Relaxed structures: Pd2Ni2AgIn5

One point defect at a time was put into Pd2Ni2AgIn5: Ni vacancy (site 2 of 2); In vacancy (site 4 of 5); In vacancy (site 5 of 5). The perfect cell has 30 atoms. Its lattice was held, and the atoms relaxed.

Pd2Ni2AgIn5 (P3m1), relaxed in BEEF-vdW (VASP):
{"group": "P3m1", "cell": {"a": 4.531, "c": 11.101}, "sites": [["Ag", "1a", 0, 0, 0.685], ["In", "1a", 0, 0, 0.1802], ["In", "1b", "1/3", "2/3", 0.5082], ["In", "1b", "1/3", "2/3", 0.9835], ["In", "1c", "2/3", "1/3", 0.3245], ["In", "1c", "2/3", "1/3", 0.8157], ["Ni", "1a", 0, 0, 0.4253], ["Ni", "1a", 0, 0, 0.9368], ["Pd", "1c", "2/3", "1/3", 0.0723], ["Pd", "1c", "2/3", "1/3", 0.5685]]}

A neutral Ni vacancy (site 2 of 2) in Pd2Ni2AgIn5 (P3m1), 30-atom cell, relaxed in r2SCAN (our DFT code):
{"group": "P31m", "cell": {"a": 7.682, "c": 10.879}, "sites": [["Ag", "1a", 0, 0, 0.3099], ["Ag", "2b", "1/3", "2/3", 0.3188], ["In", "1a", 0, 0, 0.8227], ["In", "2b", "1/3", "2/3", 0.8191], ["In", "3c", 0, 0.331, 0.6752], ["In", "3c", 0, 0.35, 0.1841], ["In", "3c", 0, 0.6622, 0.4925], ["In", "3c", 0, 0.6765, 0.0149], ["Ni", "1a", 0, 0, 0.5741], ["Ni", "2b", "1/3", "2/3", 0.0636], ["Ni", "2b", "1/3", "2/3", 0.5753], ["Pd", "3c", 0, 0.327, 0.4301], ["Pd", "3c", 0, 0.3341, 0.9281]]}

A neutral Ni vacancy (site 2 of 2) in Pd2Ni2AgIn5 (P3m1), 30-atom cell, relaxed in PBEsol (our DFT code):
{"group": "P31m", "cell": {"a": 7.639, "c": 10.8}, "sites": [["Ag", "1a", 0, 0, 0.3089], ["Ag", "2b", "1/3", "2/3", 0.3186], ["In", "1a", 0, 0, 0.8238], ["In", "2b", "1/3", "2/3", 0.8187], ["In", "3c", 0, 0.3306, 0.6757], ["In", "3c", 0, 0.3494, 0.1849], ["In", "3c", 0, 0.6618, 0.4905], ["In", "3c", 0, 0.679, 0.0165], ["Ni", "1a", 0, 0, 0.5721], ["Ni", "2b", "1/3", "2/3", 0.0636], ["Ni", "2b", "1/3", "2/3", 0.5736], ["Pd", "3c", 0, 0.3265, 0.4307], ["Pd", "3c", 0, 0.3367, 0.9288]]}

A neutral Ni vacancy (site 2 of 2) in Pd2Ni2AgIn5 (P3m1), 30-atom cell, relaxed in BEEF-vdW (VASP):
{"group": "P31m", "cell": {"a": 7.848, "c": 11.101}, "sites": [["Ag", "1a", 0, 0, 0.3081], ["Ag", "2b", "1/3", "2/3", 0.3193], ["In", "1a", 0, 0, 0.8231], ["In", "2b", "1/3", "2/3", 0.8192], ["In", "3c", 0, 0.3308, 0.675], ["In", "3c", 0, 0.3504, 0.1841], ["In", "3c", 0, 0.6615, 0.493], ["In", "3c", 0, 0.6777, 0.0156], ["Ni", "1a", 0, 0, 0.5735], ["Ni", "2b", "1/3", "2/3", 0.063], ["Ni", "2b", "1/3", "2/3", 0.5756], ["Pd", "3c", 0, 0.326, 0.4302], ["Pd", "3c", 0, 0.3352, 0.9276]]}

A neutral Ni vacancy (site 2 of 2) in Pd2Ni2AgIn5 (P3m1), 30-atom cell, relaxed in r2SCAN+rVV10 (our DFT code):
{"group": "P31m", "cell": {"a": 7.642, "c": 10.833}, "sites": [["Ag", "1a", 0, 0, 0.3081], ["Ag", "2b", "1/3", "2/3", 0.3187], ["In", "1a", 0, 0, 0.823], ["In", "2b", "1/3", "2/3", 0.819], ["In", "3c", 0, 0.3309, 0.6752], ["In", "3c", 0, 0.3492, 0.184], ["In", "3c", 0, 0.662, 0.4924], ["In", "3c", 0, 0.6778, 0.0162], ["Ni", "1a", 0, 0, 0.5735], ["Ni", "2b", "1/3", "2/3", 0.064], ["Ni", "2b", "1/3", "2/3", 0.5749], ["Pd", "3c", 0, 0.3266, 0.4299], ["Pd", "3c", 0, 0.3352, 0.928]]}

A neutral In vacancy (site 4 of 5) in Pd2Ni2AgIn5 (P3m1), 30-atom cell, relaxed in r2SCAN (our DFT code):
{"group": "P31m", "cell": {"a": 7.682, "c": 10.879}, "sites": [["Ag", "3c", 0, 0.67, 0.3102], ["In", "1a", 0, 0, 0.6738], ["In", "2b", "1/3", "2/3", 0.1819], ["In", "2b", "1/3", "2/3", 0.6744], ["In", "3c", 0, 0.3073, 0.0365], ["In", "3c", 0, 0.3329, 0.4891], ["In", "3c", 0, 0.6636, 0.8198], ["Ni", "3c", 0, 0.6418, 0.061], ["Ni", "3c", 0, 0.6674, 0.5706], ["Pd", "1a", 0, 0, 0.4291], ["Pd", "1a", 0, 0, 0.9244], ["Pd", "2b", "1/3", "2/3", 0.4288], ["Pd", "2b", "1/3", "2/3", 0.9279]]}

A neutral In vacancy (site 4 of 5) in Pd2Ni2AgIn5 (P3m1), 30-atom cell, relaxed in PBEsol (our DFT code):
{"group": "P31m", "cell": {"a": 7.639, "c": 10.8}, "sites": [["Ag", "3c", 0, 0.6689, 0.3105], ["In", "1a", 0, 0, 0.6726], ["In", "2b", "1/3", "2/3", 0.1835], ["In", "2b", "1/3", "2/3", 0.6753], ["In", "3c", 0, 0.3065, 0.0375], ["In", "3c", 0, 0.3321, 0.4869], ["In", "3c", 0, 0.6637, 0.8197], ["Ni", "3c", 0, 0.6412, 0.0617], ["Ni", "3c", 0, 0.6668, 0.5688], ["Pd", "1a", 0, 0, 0.4267], ["Pd", "1a", 0, 0, 0.9236], ["Pd", "2b", "1/3", "2/3", 0.4299], ["Pd", "2b", "1/3", "2/3", 0.9296]]}

A neutral In vacancy (site 4 of 5) in Pd2Ni2AgIn5 (P3m1), 30-atom cell, relaxed in BEEF-vdW (VASP):
{"group": "P31m", "cell": {"a": 7.848, "c": 11.101}, "sites": [["Ag", "3c", 0, 0.672, 0.3096], ["In", "1a", 0, 0, 0.6737], ["In", "2b", "1/3", "2/3", 0.182], ["In", "2b", "1/3", "2/3", 0.674], ["In", "3c", 0, 0.3059, 0.0378], ["In", "3c", 0, 0.333, 0.4896], ["In", "3c", 0, 0.663, 0.8199], ["Ni", "3c", 0, 0.6408, 0.0604], ["Ni", "3c", 0, 0.6671, 0.5707], ["Pd", "1a", 0, 0, 0.4296], ["Pd", "1a", 0, 0, 0.9234], ["Pd", "2b", "1/3", "2/3", 0.4284], ["Pd", "2b", "1/3", "2/3", 0.9277]]}

A neutral In vacancy (site 4 of 5) in Pd2Ni2AgIn5 (P3m1), 30-atom cell, relaxed in r2SCAN+rVV10 (our DFT code):
{"group": "P31m", "cell": {"a": 7.642, "c": 10.833}, "sites": [["Ag", "3c", 0, 0.6707, 0.3097], ["In", "1a", 0, 0, 0.6728], ["In", "2b", "1/3", "2/3", 0.1823], ["In", "2b", "1/3", "2/3", 0.6745], ["In", "3c", 0, 0.3065, 0.038], ["In", "3c", 0, 0.3326, 0.4889], ["In", "3c", 0, 0.6638, 0.8197], ["Ni", "3c", 0, 0.6416, 0.0614], ["Ni", "3c", 0, 0.6672, 0.5702], ["Pd", "1a", 0, 0, 0.4269], ["Pd", "1a", 0, 0, 0.9239], ["Pd", "2b", "1/3", "2/3", 0.4287], ["Pd", "2b", "1/3", "2/3", 0.9282]]}

A neutral In vacancy (site 5 of 5) in Pd2Ni2AgIn5 (P3m1), 30-atom cell, relaxed in r2SCAN (our DFT code):
{"group": "P31m", "cell": {"a": 7.682, "c": 10.879}, "sites": [["Ag", "3c", 0, 0.3515, 0.3167], ["In", "1a", 0, 0, 0.0054], ["In", "2b", "1/3", "2/3", 0.0236], ["In", "2b", "1/3", "2/3", 0.4822], ["In", "3c", 0, 0.34, 0.8199], ["In", "3c", 0, 0.681, 0.6731], ["In", "3c", 0, 0.6838, 0.1863], ["Ni", "3c", 0, 0.3312, 0.0657], ["Ni", "3c", 0, 0.3419, 0.5745], ["Pd", "3c", 0, 0.6646, 0.928], ["Pd", "3c", 0, 0.6973, 0.4339]]}

A neutral In vacancy (site 5 of 5) in Pd2Ni2AgIn5 (P3m1), 30-atom cell, relaxed in PBEsol (our DFT code):
{"group": "P31m", "cell": {"a": 7.639, "c": 10.8}, "sites": [["Ag", "3c", 0, 0.3756, 0.318], ["In", "1a", 0, 0, 0.0009], ["In", "2b", "1/3", "2/3", 0.0272], ["In", "2b", "1/3", "2/3", 0.4768], ["In", "3c", 0, 0.3353, 0.8192], ["In", "3c", 0, 0.6662, 0.6686], ["In", "3c", 0, 0.6966, 0.1906], ["Ni", "3c", 0, 0.3299, 0.0662], ["Ni", "3c", 0, 0.3328, 0.5734], ["Pd", "3c", 0, 0.6626, 0.9291], ["Pd", "3c", 0, 0.7684, 0.4356]]}

A neutral In vacancy (site 5 of 5) in Pd2Ni2AgIn5 (P3m1), 30-atom cell, relaxed in BEEF-vdW (VASP):
{"group": "P31m", "cell": {"a": 7.848, "c": 11.101}, "sites": [["Ag", "3c", 0, 0.3552, 0.3164], ["In", "1a", 0, 0, 0.0021], ["In", "2b", "1/3", "2/3", 0.0257], ["In", "2b", "1/3", "2/3", 0.4826], ["In", "3c", 0, 0.3413, 0.82], ["In", "3c", 0, 0.6822, 0.6729], ["In", "3c", 0, 0.6883, 0.1866], ["Ni", "3c", 0, 0.3301, 0.0643], ["Ni", "3c", 0, 0.3421, 0.5755], ["Pd", "3c", 0, 0.6641, 0.9281], ["Pd", "3c", 0, 0.7005, 0.4338]]}

A neutral In vacancy (site 5 of 5) in Pd2Ni2AgIn5 (P3m1), 30-atom cell, relaxed in r2SCAN+rVV10 (our DFT code):
{"group": "P31m", "cell": {"a": 7.642, "c": 10.833}, "sites": [["Ag", "3c", 0, 0.3558, 0.3167], ["In", "1a", 0, 0, 0.0049], ["In", "2b", "1/3", "2/3", 0.0247], ["In", "2b", "1/3", "2/3", 0.4809], ["In", "3c", 0, 0.339, 0.8198], ["In", "3c", 0, 0.6781, 0.673], ["In", "3c", 0, 0.6858, 0.1866], ["Ni", "3c", 0, 0.3311, 0.0662], ["Ni", "3c", 0, 0.3393, 0.574], ["Pd", "3c", 0, 0.6641, 0.9281], ["Pd", "3c", 0, 0.706, 0.4341]]}
